Relaxed structures: SnO2

In SnO2, one Sn atom in 8 was replaced by As or Ru. All runs used one cell of 24 atoms, in which the atoms and the lattice relaxed.

As substituting for Sn in SnO2 (P42/mnm), 1 in 8, relaxed in r2SCAN:
{"group": "Immm", "cell": {"a": 6.699, "b": 6.721, "c": 12.745}, "sites": [["As", "2a", 0, 0, 0], ["O", "4e", 0.2037, 0.5, 0.5], ["O", "4f", 0.1955, 0.5, 0], ["O", "8l", 0, 0.1887, 0.1184], ["O", "8l", 0, 0.1946, 0.3742], ["O", "8m", 0.1939, 0.5, 0.2493], ["Sn", "2c", 0, 0, 0.5], ["Sn", "4i", 0, 0, 0.2481], ["Sn", "4j", 0, 0.5, 0.1236], ["Sn", "4j", 0, 0.5, 0.3753]]}

As substituting for Sn in SnO2 (P42/mnm), 1 in 8, relaxed in PBEsol:
{"group": "Immm", "cell": {"a": 6.712, "b": 6.734, "c": 12.784}, "sites": [["As", "2a", 0, 0, 0], ["O", "4e", 0.2042, 0.5, 0.5], ["O", "4f", 0.1953, 0.5, 0], ["O", "8l", 0, 0.1879, 0.1176], ["O", "8l", 0, 0.1943, 0.3741], ["O", "8m", 0.1935, 0.5, 0.2493], ["Sn", "2c", 0, 0, 0.5], ["Sn", "4i", 0, 0, 0.248], ["Sn", "4j", 0, 0.5, 0.1236], ["Sn", "4j", 0, 0.5, 0.3754]]}

Ru substituting for Sn in SnO2 (P42/mnm), 1 in 8, spin-polarized, relaxed in r2SCAN:
{"group": "Immm", "cell": {"a": 6.684, "b": 6.687, "c": 12.798}, "sites": [["O", "4e", 0.2008, 0.5, 0.5], ["O", "4f", 0.1953, 0.5, 0], ["O", "8l", 0, 0.1901, 0.1217], ["O", "8l", 0, 0.1946, 0.3749], ["O", "8m", 0.1933, 0.5, 0.2493], ["Ru", "2a", 0, 0, 0], ["Sn", "2c", 0, 0, 0.5], ["Sn", "4i", 0, 0, 0.2487], ["Sn", "4j", 0, 0.5, 0.1236], ["Sn", "4j", 0, 0.5, 0.3748]]}

Ru substituting for Sn in SnO2 (P42/mnm), 1 in 8, spin-polarized, relaxed in PBEsol:
{"group": "Immm", "cell": {"a": 6.694, "b": 6.694, "c": 12.836}, "sites": [["O", "4g", 0, 0.2982, 0], ["O", "4h", 0, 0.3049, 0.5], ["O", "8l", 0, 0.3072, 0.2507], ["O", "8m", 0.1887, 0, 0.1203], ["O", "8m", 0.1942, 0, 0.3748], ["Ru", "2a", 0, 0, 0], ["Sn", "2c", 0, 0, 0.5], ["Sn", "4i", 0, 0, 0.2485], ["Sn", "4j", 0, 0.5, 0.1249], ["Sn", "4j", 0, 0.5, 0.3765]]}
